Relaxed structures: ZrIrSi

The outermost plane of Si on both faces of a (100) film of ZrIrSi was replaced by Ge, Sn or Pb. The film has 24 atoms in its cell. They relaxed, at the in-plane lattice that an earlier step gave it.

A (100) film of ZrIrSi, about 13 Å thick, relaxed in PBEsol:
24
Lattice="3.9409 0 0 0 7.3669 0 0 0 25.6733" pbc="T T F"
Si 0.985 3.14 6.476
Ir 2.956 4.101 7.202
Zr 2.956 1.401 7.831
Zr 0.985 5.907 7.97
Ir 0.985 3.18 9.036
Si 2.956 4.578 9.483
Si 0.985 0.809 9.672
Ir 2.956 6.878 10.214
Zr 2.956 2.284 11.095
Zr 0.985 5.004 11.343
Ir 0.985 0.449 12.176
Si 2.956 6.471 12.648
Si 0.985 2.788 13.025
Ir 2.956 4.132 13.497
Zr 2.956 1.32 14.331
Zr 0.985 5.967 14.578
Ir 0.985 3.195 15.459
Si 2.956 4.492 16.001
Si 0.985 0.894 16.191
Ir 2.956 6.864 16.637
Zr 2.956 2.224 17.703
Zr 0.985 5.084 17.842
Ir 0.985 0.418 18.471
Si 2.956 6.823 19.198

A (100) film of ZrIrSi, about 13 Å thick, relaxed in r2SCAN:
24
Lattice="3.9409 0 0 0 7.3669 0 0 0 25.6733" pbc="T T F"
Si 0.985 3.164 6.415
Ir 2.956 4.102 7.148
Zr 2.956 1.391 7.769
Zr 0.985 5.902 7.902
Ir 0.985 3.18 9.007
Si 2.956 4.577 9.43
Si 0.985 0.796 9.635
Ir 2.956 6.868 10.197
Zr 2.956 2.275 11.072
Zr 0.985 5.01 11.322
Ir 0.985 0.457 12.177
Si 2.956 6.48 12.642
Si 0.985 2.797 13.031
Ir 2.956 4.14 13.496
Zr 2.956 1.326 14.352
Zr 0.985 5.959 14.601
Ir 0.985 3.185 15.476
Si 2.956 4.479 16.038
Si 0.985 0.894 16.243
Ir 2.956 6.863 16.666
Zr 2.956 2.219 17.771
Zr 0.985 5.074 17.904
Ir 0.985 0.418 18.526
Si 2.956 6.848 19.258

A (100) film of ZrIrSi, about 13 Å thick, with Ge for the outermost Si, relaxed in PBEsol:
24
Lattice="3.9409 0 0 0 7.3669 0 0 0 25.7244" pbc="T T F"
Ge 0.985 3.081 6.346
Ir 2.956 4.134 7.228
Zr 2.956 1.432 7.875
Zr 0.985 5.905 8.009
Ir 0.985 3.174 9.04
Si 2.956 4.57 9.513
Si 0.985 0.813 9.708
Ir 2.956 6.881 10.232
Zr 2.956 2.292 11.128
Zr 0.985 4.998 11.367
Ir 0.985 0.451 12.199
Si 2.956 6.47 12.666
Si 0.985 2.787 13.058
Ir 2.956 4.134 13.525
Zr 2.956 1.315 14.357
Zr 0.985 5.975 14.596
Ir 0.985 3.198 15.493
Si 2.956 4.496 16.017
Si 0.985 0.887 16.211
Ir 2.956 6.858 16.685
Zr 2.956 2.221 17.716
Zr 0.985 5.116 17.849
Ir 0.985 0.451 18.496
Ge 2.956 6.764 19.378

A (100) film of ZrIrSi, about 13 Å thick, with Ge for the outermost Si, relaxed in r2SCAN:
24
Lattice="3.9409 0 0 0 7.3669 0 0 0 25.7244" pbc="T T F"
Ge 0.985 3.123 6.275
Ir 2.956 4.135 7.173
Zr 2.956 1.424 7.817
Zr 0.985 5.898 7.94
Ir 0.985 3.17 9.011
Si 2.956 4.567 9.461
Si 0.985 0.798 9.672
Ir 2.956 6.869 10.214
Zr 2.956 2.282 11.106
Zr 0.985 5.003 11.345
Ir 0.985 0.456 12.2
Si 2.956 6.477 12.66
Si 0.985 2.794 13.064
Ir 2.956 4.14 13.524
Zr 2.956 1.319 14.379
Zr 0.985 5.965 14.619
Ir 0.985 3.186 15.511
Si 2.956 4.481 16.052
Si 0.985 0.883 16.263
Ir 2.956 6.853 16.713
Zr 2.956 2.215 17.784
Zr 0.985 5.107 17.908
Ir 0.985 0.451 18.552
Ge 2.956 6.807 19.449

A (100) film of ZrIrSi, about 13 Å thick, with Sn for the outermost Si, relaxed in PBEsol:
24
Lattice="3.9409 0 0 0 7.3669 0 0 0 25.7244" pbc="T T F"
Sn 0.985 2.975 6.044
Ir 2.956 4.215 7.209
Zr 2.956 1.454 7.92
Zr 0.985 5.918 8.028
Ir 0.985 3.154 8.982
Si 2.956 4.557 9.516
Si 0.985 0.82 9.736
Ir 2.956 6.888 10.22
Zr 2.956 2.309 11.14
Zr 0.985 4.989 11.36
Ir 0.985 0.454 12.197
Si 2.956 6.469 12.659
Si 0.985 2.786 13.065
Ir 2.956 4.137 13.527
Zr 2.956 1.306 14.364
Zr 0.985 5.992 14.584
Ir 0.985 3.205 15.505
Si 2.956 4.504 15.989
Si 0.985 0.873 16.208
Ir 2.956 6.837 16.743
Zr 2.956 2.235 17.696
Zr 0.985 5.137 17.804
Ir 0.985 0.532 18.516
Sn 2.956 6.658 19.68

A (100) film of ZrIrSi, about 13 Å thick, with Sn for the outermost Si, relaxed in r2SCAN:
24
Lattice="3.9409 0 0 0 7.3669 0 0 0 25.7244" pbc="T T F"
Sn 0.985 3.035 5.953
Ir 2.956 4.215 7.154
Zr 2.956 1.455 7.868
Zr 0.985 5.909 7.956
Ir 0.985 3.142 8.957
Si 2.956 4.55 9.465
Si 0.985 0.799 9.703
Ir 2.956 6.874 10.203
Zr 2.956 2.298 11.123
Zr 0.985 4.991 11.337
Ir 0.985 0.459 12.194
Si 2.956 6.474 12.652
Si 0.985 2.791 13.072
Ir 2.956 4.142 13.531
Zr 2.956 1.307 14.388
Zr 0.985 5.982 14.601
Ir 0.985 3.191 15.522
Si 2.956 4.483 16.021
Si 0.985 0.867 16.259
Ir 2.956 6.826 16.767
Zr 2.956 2.225 17.769
Zr 0.985 5.138 17.856
Ir 0.985 0.531 18.571
Sn 2.956 6.718 19.772

A (100) film of ZrIrSi, about 13 Å thick, with Pb for the outermost Si, relaxed in PBEsol:
24
Lattice="3.9409 0 0 0 7.3669 0 0 0 25.7244" pbc="T T F"
Pb 0.985 2.98 5.842
Ir 2.956 4.25 7.206
Zr 2.956 1.499 7.948
Zr 0.985 5.912 8.06
Ir 0.985 3.127 8.94
Si 2.956 4.539 9.527
Si 0.985 0.817 9.75
Ir 2.956 6.886 10.204
Zr 2.956 2.308 11.148
Zr 0.985 4.975 11.361
Ir 0.985 0.448 12.189
Si 2.956 6.462 12.655
Si 0.985 2.779 13.069
Ir 2.956 4.131 13.535
Zr 2.956 1.291 14.363
Zr 0.985 5.992 14.577
Ir 0.985 3.203 15.52
Si 2.956 4.5 15.974
Si 0.985 0.856 16.197
Ir 2.956 6.81 16.784
Zr 2.956 2.228 17.664
Zr 0.985 5.182 17.777
Ir 0.985 0.566 18.518
Pb 2.956 6.663 19.882

A (100) film of ZrIrSi, about 13 Å thick, with Pb for the outermost Si, relaxed in r2SCAN:
24
Lattice="3.9409 0 0 0 7.3669 0 0 0 25.7244" pbc="T T F"
Pb 0.985 3.126 5.684
Ir 2.956 4.237 7.147
Zr 2.956 1.504 7.896
Zr 0.985 5.889 7.978
Ir 0.985 3.107 8.925
Si 2.956 4.525 9.478
Si 0.985 0.784 9.715
Ir 2.956 6.866 10.188
Zr 2.956 2.29 11.133
Zr 0.985 4.968 11.336
Ir 0.985 0.446 12.183
Si 2.956 6.46 12.647
Si 0.985 2.776 13.078
Ir 2.956 4.129 13.541
Zr 2.956 1.284 14.388
Zr 0.985 5.974 14.591
Ir 0.985 3.183 15.537
Si 2.956 4.467 16.009
Si 0.985 0.842 16.247
Ir 2.956 6.791 16.799
Zr 2.956 2.205 17.746
Zr 0.985 5.187 17.828
Ir 0.985 0.554 18.577
Pb 2.956 6.809 20.041
